Relaxed structures: NaSn2As2

Films of NaSn2As2 with (11-20) faces were cut to different thicknesses. Each has the bulk's composition, and bare surfaces. The in-plane lattice was held at the bulk's, and all atoms relaxed.

The (11-20) surface of NaSn2As2 (R-3m), 6.1 Å film, relaxed in PBE (GPAW):
15
Lattice="9.6323 -0.0026 0 -1.7104 6.8229 0 0 0 17.0603" pbc="T T F"
As 7.317 0.725 6.416
As 0.605 6.096 6.416
Na -0.855 3.411 6.575
Sn 3.39 1.679 6.762
Sn 4.532 5.141 6.762
Na 0 0 8.53
Sn 5.965 1.547 8.53
As 1.515 2.595 8.53
As 6.407 4.225 8.53
Sn 1.957 5.273 8.53
Sn 3.39 1.679 10.298
Sn 4.532 5.141 10.298
Na -0.855 3.411 10.485
As 7.317 0.725 10.644
As 0.605 6.096 10.644
